Relaxed structures: Cu3BrI2

Films of Cu3BrI2 with (100) faces were cut to different thicknesses. Each has the bulk's composition, and bare surfaces. Indices refer to the conventional cell of the ordered crystal (Imm2). On the cubic axes of the simpler crystal in which Br and I aren't told apart, (100) is of the type {110}. The in-plane lattice was held at the bulk's, and all atoms relaxed.

The (100) surface of Cu3BrI2 (Imm2), 4.2 Å film, relaxed in PBE (VASP):
12
Lattice="5.9388 0 0 0 12.6735 0 0 0 15.1167" pbc="T T F"
I 2.745 2.161 6.223
I 2.745 10.512 6.223
Br 2.746 6.337 6.6
Cu 1.673 0 7.054
Cu 1.726 4.243 7.286
Cu 1.726 8.431 7.286
Cu 4.696 2.094 7.831
Cu 4.696 10.58 7.831
Cu 4.643 6.337 8.062
Br 5.715 0 8.517
I 5.715 4.176 8.894
I 5.715 8.498 8.894

The (100) surface of Cu3BrI2 (Imm2), 6.3 Å film, relaxed in PBE (VASP):
18
Lattice="5.9388 0 0 0 12.6735 0 0 0 17.2333" pbc="T T F"
I 3.002 2.145 6.128
I 3.002 10.528 6.128
Br 3.097 6.337 6.384
Cu 2.023 0 7.269
Cu 2.117 4.332 7.311
Cu 2.117 8.341 7.311
Br 0.067 0 8.617
Cu 2.649 2.158 8.617
I 5.855 4.219 8.617
Cu 4.173 6.337 8.617
I 5.855 8.455 8.617
Cu 2.649 10.515 8.617
Cu 2.117 4.332 9.923
Cu 2.117 8.341 9.923
Cu 2.023 0 9.964
Br 3.097 6.337 10.849
I 3.002 2.145 11.105
I 3.002 10.528 11.105

The (100) surface of Cu3BrI2 (Imm2), 8.5 Å film, relaxed in PBE (VASP):
24
Lattice="5.9388 0 0 0 12.6735 0 0 0 19.35" pbc="T T F"
I 2.904 2.093 6.275
I 2.904 10.58 6.275
Br 2.932 6.337 6.486
Cu 1.803 0 7.231
Cu 1.949 4.26 7.173
Cu 1.949 8.414 7.173
Cu 4.243 2.09 8.483
Cu 4.243 10.584 8.483
Cu 4.207 6.337 8.59
Br 5.786 0 8.651
I 5.81 4.232 8.651
I 5.81 8.441 8.651
I 2.84 2.105 10.699
Br 2.816 6.337 10.699
I 2.84 10.569 10.699
Cu 1.238 0 10.76
Cu 1.274 4.247 10.867
Cu 1.274 8.426 10.867
Cu 4.773 6.337 12.119
Cu 4.918 2.077 12.177
Cu 4.918 10.597 12.177
Br 5.902 0 12.864
I 5.874 4.244 13.075
I 5.874 8.43 13.075
